Relaxed structures: Rh3In2S2

In Rh3In2S2, every Rh atom was replaced by Ga, Pd or Pt. Each began in the structure of Rh3In2S2, and the atoms and the lattice relaxed within its symmetry.

Rh3In2S2 (R-3m), relaxed in r2SCAN+D3(BJ):
{"group": "R-3m", "cell": {"a": 5.605, "c": 13.507}, "sites": [["In", "3a", 0, 0, 0], ["In", "3b", 0, 0, 0.5], ["Rh", "9d", 0, 0.5, 0.5], ["S", "6c", 0, 0, 0.286]]}

Ga3In2S2 (R-3m), unstable to distortion according to a learned potential, relaxed in PBEsol:
{"group": "R-3m", "cell": {"a": 5.739, "c": 14.735}, "sites": [["Ga", "9d", 0, 0.5, 0.5], ["In", "3a", 0, 0, 0], ["In", "3b", 0, 0, 0.5], ["S", "6c", 0, 0, 0.3098]]}

Ga3In2S2 (R-3m), unstable to distortion according to a learned potential, relaxed in r2SCAN+D3(BJ):
{"group": "R-3m", "cell": {"a": 5.744, "c": 14.759}, "sites": [["Ga", "9d", 0, 0.5, 0.5], ["In", "3a", 0, 0, 0], ["In", "3b", 0, 0, 0.5], ["S", "6c", 0, 0, 0.3086]]}

Pd3In2S2 (R-3m), relaxed in r2SCAN+D3(BJ):
{"group": "R-3m", "cell": {"a": 5.751, "c": 13.579}, "sites": [["In", "3a", 0, 0, 0], ["In", "3b", 0, 0, 0.5], ["Pd", "9d", 0, 0.5, 0.5], ["S", "6c", 0, 0, 0.2873]]}

Pt3In2S2 (R-3m), relaxed in PBEsol:
{"group": "R-3m", "cell": {"a": 5.825, "c": 13.445}, "sites": [["In", "3a", 0, 0, 0], ["In", "3b", 0, 0, 0.5], ["Pt", "9d", 0, 0.5, 0.5], ["S", "6c", 0, 0, 0.286]]}

Pt3In2S2 (R-3m), relaxed in r2SCAN+D3(BJ):
{"group": "R-3m", "cell": {"a": 5.855, "c": 13.379}, "sites": [["In", "3a", 0, 0, 0], ["In", "3b", 0, 0, 0.5], ["Pt", "9d", 0, 0.5, 0.5], ["S", "6c", 0, 0, 0.2859]]}

Pt3In2S2 (R-3m), held on the lattice of Rh3In2S2, relaxed in r2SCAN:
{"group": "R-3m", "cell": {"a": 5.634, "c": 13.609}, "sites": [["In", "3a", 0, 0, 0], ["In", "3b", 0, 0, 0.5], ["Pt", "9d", 0, 0.5, 0.5], ["S", "6c", 0, 0, 0.2908]]}

Pt3In2S2 (R-3m), held on the lattice of Rh3In2S2, relaxed in PBEsol:
{"group": "R-3m", "cell": {"a": 5.589, "c": 13.51}, "sites": [["In", "3a", 0, 0, 0], ["In", "3b", 0, 0, 0.5], ["Pt", "9d", 0, 0.5, 0.5], ["S", "6c", 0, 0, 0.2924]]}

Pt3In2S2 (R-3m), held on the lattice of Rh3In2S2, relaxed in r2SCAN+D3(BJ):
{"group": "R-3m", "cell": {"a": 5.605, "c": 13.507}, "sites": [["In", "3a", 0, 0, 0], ["In", "3b", 0, 0, 0.5], ["Pt", "9d", 0, 0.5, 0.5], ["S", "6c", 0, 0, 0.2921]]}
